SnGe5Se3Te2S (Cm)

This crystal was modelled from SnGe5Se3Te3 (Cm; itself made from Ge2SeTe by substitution) by replacing 33.3% of the Te by S in an ordered pattern.

How was it computed?
Structure relaxed by PBEsol in the program GPAW. Also run on that structure: the hybrid HSE06 (VASP). Relaxed separately: the machine-learned potential PET-OMat-S.

Computing times, on virtual CPUs of a shared Intel Xeon server
Method | k-points | One run
PBEsol (GPAW) | 6×6×2 | 4.3 min on 2 CPUs
r2SCAN (VASP) | 6×6×2 | not given
TASK (GPAW) | 6×6×2 | 11 min on 2 CPUs
HSE06 (VASP) | 4×4×1 | not given
PET-OMat-S | n/a | under 1 s on 1 CPU
One run is the wall time to compute the 12-atom cell from scratch, at fixed geometry with those k-points, plus any analysis of its bands, orbitals and charges, which differs between methods.

Spin-orbit coupling is left out of the properties listed below, though the crystal holds Te. The formation energy's elemental references include the S8 molecule. Optical values are for the mean permittivity over polarisations, from direct transitions, broadened by 0.1 eV or more, and lack excitons, local fields and phonons. They have a k-mesh of their own (8×8×4), which can leave them a few per cent off. The onset of absorption is not the band gap. In tests on known crystals, it was typically 23% too low in PBEsol and 8% too low in r2SCAN.

Where are the atoms?
The crystal is monoclinic, Cm (No. 8), with a = 13.718 Å, b = 4.021 Å, c = 11.501 Å, β = 116.8°. Its sites are Ge 2a (0.9968, 0, 0.2272), 2a (0.6732, 0, 0.0780), 2a (0.6614, 0, 0.5801), 2a (0.3433, 0, 0.4100), 2a (0.3536, 0, 0.9307); Se 2a (0.3154, 0, 0.1660), 2a (0.9876, 0, 0.4954), 2a (0.6820, 0, 0.8482); Sn 2a (0.0191, 0, 0.7563); S 2a (0.9906, 0, 0.0087); Te 2a (0.6560, 0, 0.3317), 2a (0.3210, 0, 0.6677).

What is known of its stability?
At 0 K, PET-OMat-S finds no imaginary vibration in a supercell of 48 atoms. Its PBEsol energy of mixing from SnGe5Se3Te3 and SnGe5Se3S3 in the Cm structure is +8 meV/atom.

What does the calculation predict?
Property | PBEsol | HSE06 | PET-OMat-S
Band gap (eV) | 0.25 | 0.44 | n/a
Formation energy (eV/atom) | −0.221 | n/a | −0.202
Volume per atom (Å³) | 23.59 | n/a | 25.96
Onset of strong absorption (10 per μm), in eV | 0.86 | n/a | n/a

The PBEsol gap is so narrow that the bands may be crossed or inverted.